Relaxed structures: HfSn3O8

One point defect at a time was put into HfSn3O8: O vacancy (site 6 of 8); O vacancy (site 8 of 8). The perfect cell has 36 atoms. Its lattice was held, and the atoms relaxed.

HfSn3O8 (Cm), relaxed in r2SCAN+rVV10:
{"group": "Cm", "cell": {"a": 15.091, "b": 3.192, "c": 10.601, "beta": 134.5}, "sites": [["Hf", "2a", 0.1634, 0, 0.5132], ["O", "2a", 0.0383, 0.5, 0.372], ["O", "2a", 0.1577, 0, 0.9534], ["O", "2a", 0.1577, 0, 0.7013], ["O", "2a", 0.216, 0, 0.3704], ["O", "2a", 0.285, 0.5, 0.6272], ["O", "2a", 0.3402, 0.5, 0.0475], ["O", "2a", 0.3457, 0.5, 0.3033], ["O", "2a", 0.4604, 0, 0.6236], ["Sn", "2a", 0.1493, 0.5, 0.82], ["Sn", "2a", 0.3365, 0.5, 0.4861], ["Sn", "2a", 0.3497, 0, 0.1821]]}

A neutral O vacancy (site 6 of 8) in HfSn3O8 (Cm), 36-atom cell, relaxed in HSE06:
35
Lattice="-0.0449 -4.7858 7.5805 0.0449 -4.7858 -7.5805 7.5932 -4.7858 -0.045" pbc="T T T"
Hf 3.932 -7.972 -6.211
O 2.847 -6.364 -5.381
O 0.412 -4.786 -4.818
O 5.379 -7.943 -4.726
Sn 1.408 -6.382 -3.948
Sn 6.26 -9.572 -3.74
Sn 6.256 -6.411 -3.588
O 2.285 -7.978 -2.989
O 2.332 -4.786 -2.974
O 7.277 -11.141 -2.814
O 7.277 -8.002 -2.814
O 4.813 -9.572 -2.364
O 4.724 -6.428 -2.254
Sn 3.696 -4.786 -1.452
Sn 3.64 -8.078 -1.434
O 2.843 -6.398 -0.484
O 2.843 -3.174 -0.484
O 4.727 -11.1 0.435
O 4.727 -8.043 0.435
O 4.749 -4.786 0.394
Hf 3.887 -6.386 1.369
Hf 4.016 -9.572 1.542
O 2.802 -7.993 2.199
O 2.815 -4.786 2.208
O 0.314 -6.377 2.799
O 0.314 -3.194 2.799
O 5.334 -6.414 2.854
O 5.311 -9.572 3.005
Sn 1.363 -7.975 3.633
Sn 1.338 -4.786 3.613
Sn 6.211 -7.946 3.992
O 2.24 -6.38 4.591
O 7.206 -9.572 4.805
O 4.68 -7.93 5.327
Sn 3.595 -6.28 6.146

A neutral O vacancy (site 6 of 8) in HfSn3O8 (Cm), 36-atom cell, relaxed in PBEsol:
35
Lattice="-0.0561 -4.7986 7.5781 0.0561 -4.7986 -7.5781 7.6164 -4.7986 -0.056" pbc="T T T"
Hf 3.948 -7.994 -6.21
O 2.854 -6.383 -5.404
O 0.41 -4.799 -4.852
O 5.394 -7.959 -4.738
Sn 1.414 -6.399 -3.959
Sn 6.286 -9.597 -3.752
Sn 6.288 -6.43 -3.594
O 2.298 -8 -2.996
O 2.355 -4.799 -2.992
O 7.312 -11.167 -2.8
O 7.312 -8.028 -2.8
O 4.835 -9.597 -2.363
O 4.753 -6.445 -2.249
Sn 3.715 -4.799 -1.452
Sn 3.666 -8.089 -1.439
O 2.844 -6.41 -0.479
O 2.844 -3.188 -0.479
O 4.742 -11.124 0.446
O 4.742 -8.071 0.446
O 4.772 -4.799 0.411
Hf 3.892 -6.402 1.368
Hf 4.017 -9.597 1.55
O 2.798 -8.013 2.174
O 2.819 -4.799 2.191
O 0.299 -6.393 2.766
O 5.338 -6.437 2.84
O 0.299 -3.204 2.766
O 5.309 -9.597 3.005
Sn 1.358 -7.997 3.62
Sn 1.333 -4.799 3.601
Sn 6.232 -7.966 3.984
O 2.242 -6.396 4.582
O 7.232 -9.597 4.817
O 4.697 -7.951 5.33
Sn 3.61 -6.307 6.139

A neutral O vacancy (site 6 of 8) in HfSn3O8 (Cm), 36-atom cell, relaxed in r2SCAN:
35
Lattice="-0.0531 -4.7956 7.5786 0.0531 -4.7956 -7.5786 7.5907 -4.7956 -0.0532" pbc="T T T"
Hf 3.937 -7.989 -6.212
O 2.848 -6.376 -5.397
O 0.407 -4.796 -4.833
O 5.373 -7.959 -4.724
Sn 1.412 -6.394 -3.958
Sn 6.261 -9.591 -3.738
Sn 6.258 -6.425 -3.589
O 2.297 -7.994 -3.003
O 2.342 -4.796 -2.987
O 7.286 -11.162 -2.808
O 7.286 -8.02 -2.808
O 4.815 -9.591 -2.356
O 4.728 -6.443 -2.251
Sn 3.698 -4.796 -1.454
Sn 3.637 -8.092 -1.432
O 2.832 -6.406 -0.481
O 2.832 -3.185 -0.481
O 4.737 -11.125 0.434
O 4.737 -8.057 0.434
O 4.756 -4.796 0.396
Hf 3.884 -6.397 1.367
Hf 4.015 -9.591 1.533
O 2.795 -8.011 2.182
O 2.808 -4.796 2.196
O 0.3 -6.39 2.783
O 0.3 -3.201 2.783
O 5.32 -6.427 2.854
O 5.297 -9.591 3.005
Sn 1.359 -7.993 3.621
Sn 1.332 -4.796 3.603
Sn 6.205 -7.962 3.99
O 2.244 -6.393 4.576
O 7.207 -9.591 4.809
O 4.675 -7.944 5.328
Sn 3.584 -6.294 6.147

A neutral O vacancy (site 6 of 8) in HfSn3O8 (Cm), 36-atom cell, relaxed in r2SCAN+rVV10:
35
Lattice="-0.0575 -4.7887 7.5455 0.0575 -4.7887 -7.5455 7.5615 -4.7887 -0.0576" pbc="T T T"
Hf 3.93 -7.979 -6.185
O 2.84 -6.363 -5.388
O 0.398 -4.789 -4.823
O 5.352 -7.95 -4.695
Sn 1.407 -6.384 -3.951
Sn 6.239 -9.577 -3.712
Sn 6.236 -6.416 -3.568
O 2.298 -7.982 -3.003
O 2.338 -4.789 -2.985
O 7.269 -11.147 -2.787
O 7.269 -8.008 -2.787
O 4.791 -9.577 -2.337
O 4.707 -6.436 -2.238
Sn 3.616 -8.08 -1.421
Sn 3.68 -4.789 -1.449
O 2.806 -6.396 -0.478
O 2.806 -3.182 -0.478
O 4.739 -11.117 0.425
O 4.739 -8.038 0.425
O 4.748 -4.789 0.388
Hf 3.872 -6.388 1.36
Hf 4.006 -9.577 1.509
O 2.783 -8.003 2.157
O 2.795 -4.789 2.179
O 0.289 -6.381 2.761
O 0.289 -3.196 2.761
O 5.295 -6.417 2.85
O 5.271 -9.577 2.995
Sn 1.35 -7.982 3.594
Sn 1.322 -4.789 3.581
Sn 6.179 -7.95 3.978
O 2.24 -6.384 4.543
O 7.184 -9.577 4.797
O 4.649 -7.93 5.308
Sn 3.558 -6.286 6.124

A neutral O vacancy (site 8 of 8) in HfSn3O8 (Cm), 36-atom cell, relaxed in HSE06:
35
Lattice="-0.0449 -4.7858 7.5805 0.0449 -4.7858 -7.5805 7.5932 -4.7858 -0.045" pbc="T T T"
Hf 3.767 -7.886 -6.188
O 2.881 -6.342 -5.285
O 5.358 -8.007 -4.817
O 0.47 -4.786 -4.73
Sn 6.226 -9.572 -3.755
Sn 1.433 -6.356 -3.8
Sn 6.231 -6.404 -3.729
O 2.31 -8.009 -2.945
O 7.199 -11.154 -2.828
O 7.199 -7.989 -2.828
O 2.353 -4.786 -2.791
O 4.722 -6.447 -2.371
O 4.754 -9.572 -2.331
Sn 3.727 -7.988 -1.469
Sn 3.877 -4.786 -1.252
O 2.884 -9.572 -0.491
O 2.778 -6.514 -0.436
O 2.778 -3.058 -0.436
O 4.767 -11.189 0.42
O 4.767 -7.954 0.42
Hf 3.948 -9.572 1.357
Hf 3.722 -6.472 1.392
O 2.802 -4.786 2.165
O 2.836 -8.015 2.295
O 5.362 -9.572 2.831
O 0.391 -6.419 2.816
O 5.314 -6.35 2.764
O 0.391 -3.153 2.816
Sn 1.329 -4.786 3.652
Sn 1.388 -8.001 3.781
Sn 6.186 -7.953 3.851
O 2.266 -6.348 4.636
O 7.159 -9.572 4.733
O 4.677 -7.91 5.209
Sn 3.682 -6.369 6.111

A neutral O vacancy (site 8 of 8) in HfSn3O8 (Cm), 36-atom cell, relaxed in PBEsol:
35
Lattice="-0.0561 -4.7986 7.5781 0.0561 -4.7986 -7.5781 7.6164 -4.7986 -0.056" pbc="T T T"
Hf 3.769 -7.892 -6.171
O 2.895 -6.342 -5.291
O 5.374 -8.031 -4.838
O 0.472 -4.799 -4.758
Sn 6.251 -9.597 -3.769
Sn 1.438 -6.37 -3.796
Sn 6.259 -6.423 -3.743
O 2.332 -8.033 -2.958
O 7.226 -11.183 -2.813
O 7.226 -8.012 -2.813
O 2.362 -4.799 -2.783
O 4.741 -6.463 -2.382
O 4.784 -9.597 -2.327
Sn 3.749 -8.008 -1.469
Sn 3.899 -4.799 -1.249
O 2.885 -9.597 -0.488
O 2.784 -6.529 -0.427
O 2.784 -3.068 -0.427
O 4.787 -11.225 0.436
O 4.787 -7.97 0.436
Hf 3.962 -9.597 1.348
Hf 3.713 -6.504 1.407
O 2.806 -4.799 2.134
O 2.839 -8.054 2.287
O 5.318 -6.365 2.74
O 5.377 -9.597 2.809
O 0.385 -6.442 2.782
O 0.385 -3.155 2.782
Sn 1.325 -4.799 3.637
Sn 1.382 -8.026 3.782
Sn 6.203 -7.973 3.835
O 2.276 -6.363 4.62
O 7.182 -9.597 4.738
O 4.685 -7.933 5.196
Sn 3.693 -6.388 6.109

A neutral O vacancy (site 8 of 8) in HfSn3O8 (Cm), 36-atom cell, relaxed in r2SCAN:
35
Lattice="-0.0531 -4.7956 7.5786 0.0531 -4.7956 -7.5786 7.5907 -4.7956 -0.0532" pbc="T T T"
Hf 3.765 -7.897 -6.184
O 2.884 -6.349 -5.289
O 5.356 -8.025 -4.823
O 0.471 -4.796 -4.74
Sn 6.228 -9.591 -3.758
Sn 1.438 -6.368 -3.798
Sn 6.234 -6.418 -3.735
O 2.319 -8.028 -2.953
O 7.203 -11.177 -2.82
O 7.203 -8.005 -2.82
O 2.362 -4.796 -2.789
O 4.719 -6.46 -2.382
O 4.759 -9.591 -2.331
Sn 3.73 -8.004 -1.47
Sn 3.889 -4.796 -1.249
O 2.873 -9.591 -0.491
O 2.772 -6.522 -0.436
O 2.772 -3.069 -0.436
O 4.77 -11.213 0.419
O 4.77 -7.969 0.419
Hf 3.946 -9.591 1.351
Hf 3.712 -6.489 1.395
O 2.797 -4.796 2.152
O 2.831 -8.037 2.29
O 5.355 -9.591 2.822
O 0.384 -6.435 2.799
O 5.303 -6.362 2.755
O 0.384 -3.156 2.799
Sn 1.324 -4.796 3.642
Sn 1.385 -8.019 3.781
Sn 6.181 -7.969 3.843
O 2.266 -6.359 4.626
O 7.157 -9.591 4.735
O 4.666 -7.926 5.197
Sn 3.676 -6.383 6.109

A neutral O vacancy (site 8 of 8) in HfSn3O8 (Cm), 36-atom cell, relaxed in r2SCAN+rVV10:
35
Lattice="-0.0575 -4.7887 7.5455 0.0575 -4.7887 -7.5455 7.5615 -4.7887 -0.0576" pbc="T T T"
Hf 3.754 -7.888 -6.16
O 2.878 -6.337 -5.268
O 5.339 -8.014 -4.802
O 0.469 -4.789 -4.727
Sn 1.436 -6.358 -3.781
Sn 6.209 -9.577 -3.74
Sn 6.214 -6.409 -3.72
O 2.317 -8.019 -2.949
O 7.183 -11.162 -2.798
O 7.183 -7.992 -2.798
O 2.36 -4.789 -2.777
O 4.698 -6.447 -2.376
O 4.743 -9.577 -2.32
Sn 3.715 -7.992 -1.465
Sn 3.88 -4.789 -1.241
O 2.85 -9.577 -0.49
O 2.75 -6.511 -0.44
O 2.75 -3.067 -0.44
O 4.759 -11.199 0.41
O 4.759 -7.956 0.41
Hf 3.929 -9.577 1.341
Hf 3.697 -6.478 1.385
O 2.783 -4.789 2.138
O 2.82 -8.029 2.278
O 5.281 -6.352 2.744
O 5.336 -9.577 2.807
O 0.376 -6.429 2.776
O 0.376 -3.149 2.776
Sn 1.314 -4.789 3.62
Sn 1.379 -8.008 3.764
Sn 6.156 -7.957 3.825
O 2.26 -6.347 4.596
O 7.132 -9.577 4.721
O 4.64 -7.919 5.169
Sn 3.658 -6.374 6.081
